Crystal record: TlVO2F2 (P21)

The starting structure is that of NaVO2F2 (P21), with Na replaced by Tl.

VASP relaxed the atoms and the lattice in PBE+U, with PBE PAW potentials (O, F, V_pv, Tl_d), a 520 eV cutoff, Gaussian smearing of 0.05 eV, U = 3.25 eV on V d and 3×6×3 k-points along the computed cell's own vectors. r2SCAN was run once at that geometry, with no U, from the same starting spins. The spins are collinear and spin–orbit coupling is left out, so no moment has an orbital part. An atom's moment is the part within a sphere round it, so the atoms' moments needn't add up to the cell's.

Computing times, on virtual CPUs of a shared server
Method | k-points | Work | Runs | Total CPU time
PBE+U (VASP) | 3×6×3 | 1 cell of 12 atoms, relaxed | 8 | 5.2 h
r2SCAN (VASP) | 3×6×3 | 1 cell of 12 atoms, fixed geometry | 1 | 40 min
A total includes any relaxation, mostly from another method's geometry, and further runs for band edges, spin states, other properties or references, whose cells and meshes can differ.

The PBE+U formation energy is against the pure elements, each relaxed by the same method but with no U on V. It includes the fitted corrections of Wang et al. (2021) that the Materials Project uses: −0.687 eV for each O, −0.462 eV for each F and −1.700 eV for each V. In a test on known compounds, such values lay typically 0.05 eV per atom from measured enthalpies, and over 0.18 in one case of ten. It doesn't show whether the crystal is stable against other compounds.

Net spin moment of the 12-atom cell: PBE+U gives 0.00 μB, r2SCAN gives 0.01 μB
Formation energy: PBE+U gives −2.379 eV/atom
Volume: PBE+U gives 17.04 Å³ per atom

In PBE+U the state given has no atom with a moment of 0.1 μB or more, and a gap at the computed k-points. Its spins started with sizes of 3 μB on V. The crystal was first relaxed from a start with parallel spins, and two other patterns of signs were then tried at that geometry. Both ended with much the same moments as the first. An order that wasn't tried may lie lower. The relaxation kept the symmetry of the atoms and their starting spins. Any distortions of under 0.02 Å were then averaged out.

The crystal is monoclinic, P21 (No. 4), with a = 7.162 Å, b = 3.646 Å, c = 8.136 Å, β = 105.8°. These and the sites are of the conventional cell, and the computed one has 12 atoms.

Element | Site | Position | Spin moment in PBE+U (μB) | Spin moment in r2SCAN (μB)
O | 2a | 0.2824, 0.7662, 0.3620 | 0.00 | 0.00
O | 2a | 0.0853, 0.2360, 0.1137 | 0.00 | 0.00
F | 2a | 0.3292, 0.7227, 0.0568 | 0.00 | 0.00
F | 2a | 0.1005, 0.2242, 0.7567 | 0.00 | 0.00
V | 2a | 0.1297, 0.7640, 0.1714 | 0.00 | 0.00
Tl | 2a | 0.6287, 0.2278, 0.2662 | 0.00 | 0.00